Relaxed structures: HgZnSTe

One point defect at a time was put into HgZnSTe: Zn vacancy; Hg vacancy; S interstitial. The perfect cell has 32 atoms. Its lattice was held, and the atoms relaxed.

HgZnSTe (I212121), relaxed in HSE06 (our DFT code):
{"group": "I2_12_12_1", "cell": {"a": 5.962, "b": 6.018, "c": 12.081}, "sites": [["Hg", "4a", 0.2235, 0, 0.75], ["S", "4c", 0, 0.25, 0.8873], ["Te", "4c", 0, 0.25, 0.3876], ["Zn", "4b", 0.25, 0.4552, 0]]}

A neutral Zn vacancy in HgZnSTe (I212121), 32-atom cell, relaxed in HSE06 (our DFT code) (doubtful: the result may have an error that comes from the set-up or the analysis):
{"group": "C2", "cell": {"a": 11.923, "b": 12.036, "c": 13.472, "beta": 116.26}, "sites": [["Hg", "4c", 0.0718, 0.0258, 0.2242], ["Hg", "4c", 0.0956, 0.7386, 0.727], ["Hg", "4c", 0.1109, 0.5038, 0.244], ["Hg", "4c", 0.1192, 0.2495, 0.74], ["S", "4c", 0.0646, 0.1133, 0.3882], ["S", "4c", 0.0673, 0.3727, 0.8854], ["S", "4c", 0.0721, 0.8715, 0.8857], ["S", "4c", 0.0901, 0.6279, 0.3851], ["Te", "4c", 0.1237, 0.3851, 0.577], ["Te", "4c", 0.1832, 0.6288, 0.1078], ["Te", "4c", 0.1886, 0.1265, 0.1154], ["Te", "4c", 0.1904, 0.8682, 0.6138], ["Zn", "2a", 0, 0.2733, 0], ["Zn", "2a", 0, 0.7773, 0], ["Zn", "2b", 0, 0.002, 0.5], ["Zn", "4c", 0.2354, 0.2278, 0.5031], ["Zn", "4c", 0.2482, 0.473, 0.9969]]}

A neutral Zn vacancy in HgZnSTe (I212121), 32-atom cell, relaxed in PBEsol (our DFT code) (doubtful: the result may have an error that comes from the set-up or the analysis):
{"group": "C2", "cell": {"a": 11.781, "b": 11.891, "c": 13.35, "beta": 116.18}, "sites": [["Hg", "4c", 0.0784, 0.0273, 0.2297], ["Hg", "4c", 0.0928, 0.7409, 0.7317], ["Hg", "4c", 0.1095, 0.503, 0.2461], ["Hg", "4c", 0.1192, 0.2508, 0.7396], ["S", "4c", 0.0647, 0.1151, 0.3912], ["S", "4c", 0.0682, 0.3713, 0.8864], ["S", "4c", 0.0688, 0.8716, 0.8842], ["S", "4c", 0.0892, 0.6256, 0.3898], ["Te", "4c", 0.1269, 0.3905, 0.5784], ["Te", "4c", 0.1825, 0.6273, 0.1078], ["Te", "4c", 0.1899, 0.1255, 0.1132], ["Te", "4c", 0.19, 0.866, 0.6138], ["Zn", "2a", 0, 0.271, 0], ["Zn", "2a", 0, 0.7758, 0], ["Zn", "2b", 0, 0.0003, 0.5], ["Zn", "4c", 0.2355, 0.2295, 0.5063], ["Zn", "4c", 0.2493, 0.4707, 0.9992]]}

A neutral Zn vacancy in HgZnSTe (I212121), 32-atom cell, relaxed in r2SCAN (our DFT code) (doubtful: the result may have an error that comes from the set-up or the analysis):
{"group": "C2", "cell": {"a": 11.853, "b": 11.977, "c": 13.5, "beta": 116.04}, "sites": [["Hg", "4c", 0.0729, 0.0269, 0.2271], ["Hg", "4c", 0.0946, 0.7381, 0.7277], ["Hg", "4c", 0.1073, 0.5022, 0.243], ["Hg", "4c", 0.1234, 0.249, 0.738], ["S", "4c", 0.0648, 0.1139, 0.3911], ["S", "4c", 0.0697, 0.3711, 0.8876], ["S", "4c", 0.0715, 0.8711, 0.886], ["S", "4c", 0.0929, 0.6282, 0.3871], ["Te", "4c", 0.1253, 0.3901, 0.5776], ["Te", "4c", 0.1821, 0.6278, 0.1069], ["Te", "4c", 0.1886, 0.1256, 0.1147], ["Te", "4c", 0.1908, 0.8675, 0.6139], ["Zn", "2a", 0, 0.2726, 0], ["Zn", "2a", 0, 0.7776, 0], ["Zn", "2b", 0, 0.0006, 0.5], ["Zn", "4c", 0.2339, 0.2299, 0.5037], ["Zn", "4c", 0.2494, 0.4718, 0.9978]]}

A neutral Zn vacancy in HgZnSTe (I212121), 32-atom cell, relaxed in LDA (CP2K) (doubtful: the result may have an error that comes from the set-up or the analysis):
{"group": "C2", "cell": {"a": 11.701, "b": 11.782, "c": 13.265, "beta": 116.17}, "sites": [["Hg", "4c", 0.0826, 0.0236, 0.2347], ["Hg", "4c", 0.0926, 0.7408, 0.7342], ["Hg", "4c", 0.1078, 0.503, 0.248], ["Hg", "4c", 0.1155, 0.2512, 0.7405], ["S", "4c", 0.0664, 0.1171, 0.393], ["S", "4c", 0.0678, 0.8712, 0.8843], ["S", "4c", 0.0686, 0.3712, 0.8873], ["S", "4c", 0.0877, 0.6251, 0.3922], ["Te", "4c", 0.1294, 0.3928, 0.5812], ["Te", "4c", 0.1828, 0.6264, 0.1093], ["Te", "4c", 0.1891, 0.8662, 0.6141], ["Te", "4c", 0.1894, 0.1241, 0.1136], ["Zn", "2a", 0, 0.2696, 0], ["Zn", "2a", 0, 0.7738, 0], ["Zn", "2b", 0, 0.0018, 0.5], ["Zn", "4c", 0.2373, 0.2322, 0.5082], ["Zn", "4c", 0.2499, 0.4711, 0.0002]]}

A neutral Hg vacancy in HgZnSTe (I212121), 32-atom cell, relaxed in HSE06 (our DFT code):
{"group": "C2", "cell": {"a": 12.036, "b": 11.923, "c": 13.497, "beta": 116.48}, "sites": [["Hg", "2a", 0, 0.3772, 0], ["Hg", "2b", 0, 0.1313, 0.5], ["Hg", "2b", 0, 0.6325, 0.5], ["Hg", "4c", 0.2359, 0.611, 0.978], ["Hg", "4c", 0.2437, 0.3601, 0.4995], ["S", "4c", 0.1879, 0.2501, 0.6365], ["S", "4c", 0.195, 0.9974, 0.1384], ["S", "4c", 0.1951, 0.4947, 0.1331], ["S", "4c", 0.1975, 0.7459, 0.6376], ["Te", "4c", 0.0285, 0.7549, 0.9116], ["Te", "4c", 0.0558, 0.9924, 0.3594], ["Te", "4c", 0.061, 0.5081, 0.3578], ["Te", "4c", 0.0653, 0.2449, 0.866], ["Zn", "4c", 0.1414, 0.1234, 0.2395], ["Zn", "4c", 0.1434, 0.3808, 0.7501], ["Zn", "4c", 0.1521, 0.6287, 0.2381], ["Zn", "4c", 0.1604, 0.8925, 0.728]]}

A neutral Hg vacancy in HgZnSTe (I212121), 32-atom cell, relaxed in PBEsol (our DFT code):
{"group": "C2", "cell": {"a": 11.891, "b": 11.781, "c": 13.374, "beta": 116.4}, "sites": [["Hg", "2a", 0, 0.3794, 0], ["Hg", "2b", 0, 0.1295, 0.5], ["Hg", "2b", 0, 0.6324, 0.5], ["Hg", "4c", 0.2302, 0.614, 0.972], ["Hg", "4c", 0.2432, 0.3584, 0.4967], ["S", "4c", 0.1876, 0.2501, 0.6362], ["S", "4c", 0.1915, 0.9938, 0.1358], ["S", "4c", 0.1949, 0.4975, 0.1313], ["S", "4c", 0.1987, 0.7437, 0.641], ["Te", "4c", 0.0266, 0.7622, 0.908], ["Te", "4c", 0.0553, 0.9899, 0.3575], ["Te", "4c", 0.0597, 0.5083, 0.355], ["Te", "4c", 0.0664, 0.2438, 0.8664], ["Zn", "4c", 0.14, 0.1213, 0.238], ["Zn", "4c", 0.1442, 0.3798, 0.7503], ["Zn", "4c", 0.1521, 0.6304, 0.2376], ["Zn", "4c", 0.1627, 0.8914, 0.7317]]}

A neutral Hg vacancy in HgZnSTe (I212121), 32-atom cell, relaxed in r2SCAN (our DFT code):
{"group": "C2", "cell": {"a": 11.977, "b": 11.853, "c": 13.527, "beta": 116.28}, "sites": [["Hg", "2a", 0, 0.3784, 0], ["Hg", "2b", 0, 0.1289, 0.5], ["Hg", "2b", 0, 0.6311, 0.5], ["Hg", "4c", 0.2311, 0.6133, 0.9714], ["Hg", "4c", 0.242, 0.3593, 0.4974], ["S", "4c", 0.1875, 0.2504, 0.6374], ["S", "4c", 0.1932, 0.9956, 0.1386], ["S", "4c", 0.1969, 0.496, 0.1336], ["S", "4c", 0.1992, 0.7443, 0.6408], ["Te", "4c", 0.0264, 0.7589, 0.9093], ["Te", "4c", 0.0555, 0.99, 0.3582], ["Te", "4c", 0.06, 0.5092, 0.3551], ["Te", "4c", 0.0667, 0.2443, 0.8667], ["Zn", "4c", 0.1396, 0.1227, 0.2388], ["Zn", "4c", 0.1437, 0.3804, 0.7504], ["Zn", "4c", 0.1538, 0.6299, 0.2374], ["Zn", "4c", 0.1622, 0.8918, 0.7293]]}

A neutral Hg vacancy in HgZnSTe (I212121), 32-atom cell, relaxed in LDA (CP2K):
{"group": "C2", "cell": {"a": 11.782, "b": 11.701, "c": 13.282, "beta": 116.33}, "sites": [["Hg", "2a", 0, 0.3821, 0], ["Hg", "2b", 0, 0.1317, 0.5], ["Hg", "2b", 0, 0.6357, 0.5], ["Hg", "4c", 0.2314, 0.6136, 0.9727], ["Hg", "4c", 0.2428, 0.3559, 0.4955], ["S", "4c", 0.1883, 0.25, 0.6369], ["S", "4c", 0.1899, 0.992, 0.1347], ["S", "4c", 0.195, 0.4988, 0.1311], ["S", "4c", 0.1989, 0.7434, 0.6431], ["Te", "4c", 0.0272, 0.7639, 0.9064], ["Te", "4c", 0.0565, 0.9898, 0.3586], ["Te", "4c", 0.0594, 0.5083, 0.3553], ["Te", "4c", 0.0657, 0.2439, 0.8664], ["Zn", "4c", 0.1398, 0.1198, 0.2377], ["Zn", "4c", 0.1442, 0.3799, 0.7505], ["Zn", "4c", 0.1507, 0.6304, 0.2376], ["Zn", "4c", 0.1615, 0.8908, 0.734]]}

A neutral S interstitial in HgZnSTe (I212121), 32-atom cell, relaxed in HSE06 (our DFT code):
33
Lattice="6.0182 -5.9616 0 -6.0182 -5.9616 0 0 5.9616 -12.0814" pbc="T T T"
Hg -1.549 3.227 -11.979
Te -3.118 1.431 -10.576
S 0.01 4.674 -10.605
S 0.027 -1.627 -10.508
Te 3.062 1.422 -10.515
Zn 1.348 3.127 -9.478
Zn -1.353 -0.179 -9.321
Zn -1.23 -5.965 -9.069
Zn 1.256 -3.066 -9.093
S -0.352 1.798 -8.576
Te -3.009 -1.547 -7.792
S -0.045 -4.465 -7.723
Te 3.128 -1.668 -7.714
S 0.385 1.883 -6.667
Hg 1.427 -5.895 -6.202
Hg -1.613 -3.235 -6.036
Hg 1.607 -0.212 -6.004
Hg 4.321 -3.017 -5.534
Te -0.088 -1.626 -4.35
Te 0.041 -7.269 -4.253
S 2.809 -4.569 -4.327
S -3.016 -4.538 -4.344
Zn 4.168 -6.023 -3.081
Zn -4.221 -2.969 -3.093
Zn -1.768 -5.877 -2.907
Zn 1.657 -3.054 -2.939
Te -0.07 -10.407 -1.899
S -3.01 -7.504 -1.707
S 2.997 -7.493 -1.673
Te -0.052 -4.452 -1.487
Hg -4.549 -6.035 -0.308
Hg -1.475 -8.878 -0.102
Hg 1.497 -6.202 -0.025

A neutral S interstitial in HgZnSTe (I212121), 32-atom cell, relaxed in PBEsol (our DFT code):
33
Lattice="5.9457 -5.8905 0 -5.9457 -5.8905 0 0 5.8905 -11.9797" pbc="T T T"
Hg -1.519 3.223 -11.838
Te -3.071 1.4 -10.481
S 0.029 4.665 -10.505
S 0.05 -1.609 -10.402
Te 2.995 1.383 -10.402
Zn 1.303 3.088 -9.407
Zn -1.314 -0.183 -9.233
Zn -1.223 -5.891 -8.974
Zn 1.258 -3.036 -9.012
S -0.421 1.82 -8.502
Te -2.963 -1.555 -7.75
S -0.052 -4.394 -7.663
Te 3.135 -1.7 -7.653
S 0.434 1.919 -6.62
Hg 1.426 -5.819 -6.189
Hg -1.605 -3.22 -5.959
Hg 1.572 -0.225 -6.027
Hg 4.304 -2.998 -5.42
S -3.017 -4.511 -4.31
S 2.752 -4.53 -4.289
Te -0.087 -1.594 -4.313
Te 0.067 -7.142 -4.193
Zn 4.104 -5.958 -3.062
Zn -4.168 -2.936 -3.076
Zn -1.77 -5.803 -2.875
Zn 1.629 -3.02 -2.917
Te -0.093 -10.264 -1.904
S -2.963 -7.438 -1.701
S 2.974 -7.424 -1.67
Te -0.073 -4.386 -1.477
Hg -4.484 -5.955 -0.35
Hg -1.457 -8.776 -0.055
Hg 1.477 -6.149 -0.062

A neutral S interstitial in HgZnSTe (I212121), 32-atom cell, relaxed in r2SCAN (our DFT code):
33
Lattice="5.9883 -5.9263 0 -5.9883 -5.9263 0 0 5.9263 -12.1296" pbc="T T T"
Hg -1.532 3.231 -11.969
Te -3.118 1.411 -10.621
S 0.036 4.685 -10.626
S 0.044 -1.596 -10.521
Te 3.028 1.407 -10.543
Zn 1.349 3.133 -9.509
Zn -1.331 -0.15 -9.358
Zn -1.22 -5.91 -9.105
Zn 1.254 -3.043 -9.13
S -0.345 1.812 -8.6
S -0.056 -4.412 -7.77
Te 3.152 -1.692 -7.769
Te -2.963 -1.537 -7.835
S 0.402 1.878 -6.686
Hg 1.409 -5.871 -6.269
Hg 1.578 -0.266 -6.1
Hg -1.639 -3.247 -6.02
Hg 4.294 -3.006 -5.512
Te -0.09 -1.618 -4.361
Te 0.047 -7.202 -4.266
S 2.769 -4.558 -4.328
S -3.043 -4.54 -4.339
Zn 4.137 -5.991 -3.101
Zn -4.206 -2.95 -3.109
Zn -1.77 -5.836 -2.914
Zn 1.64 -3.044 -2.947
Te -0.09 -10.332 -1.917
S -2.977 -7.484 -1.737
S 2.999 -7.468 -1.702
Te -0.072 -4.413 -1.488
Hg -4.511 -6.003 -0.367
Hg -1.448 -8.826 -0.057
Hg 1.501 -6.178 -0.067

A neutral S interstitial in HgZnSTe (I212121), 32-atom cell, relaxed in LDA (CP2K):
33
Lattice="5.8911 -5.8506 0 -5.8911 -5.8506 0 0 5.8506 -11.9046" pbc="T T T"
Hg -1.517 3.219 -11.764
Te -3.052 1.386 -10.422
Te 2.985 1.367 -10.351
S 0.035 4.625 -10.429
S 0.051 -1.589 -10.324
Zn 1.312 3.055 -9.353
Zn -1.3 -0.165 -9.163
Zn 1.251 -3.013 -8.957
Zn -1.209 -5.855 -8.917
S -0.409 1.821 -8.455
Te -2.933 -1.54 -7.699
S -0.05 -4.363 -7.623
Te 3.105 -1.685 -7.606
S 0.432 1.928 -6.579
Hg 1.419 -5.755 -6.143
Hg 1.552 -0.201 -5.983
Hg -1.596 -3.223 -5.93
Hg 4.254 -2.997 -5.393
S -2.991 -4.487 -4.276
Te -0.09 -1.593 -4.293
Te 0.057 -7.094 -4.171
S 2.717 -4.507 -4.249
Zn -4.141 -2.919 -3.064
Zn 4.075 -5.92 -3.045
Zn 1.604 -3.002 -2.895
Zn -1.748 -5.76 -2.848
Te -0.095 -10.195 -1.888
S -2.935 -7.389 -1.699
S 2.948 -7.38 -1.673
Te -0.071 -4.357 -1.451
Hg -4.458 -5.948 -0.346
Hg -1.436 -8.678 -0.055
Hg 1.472 -6.134 -0.062
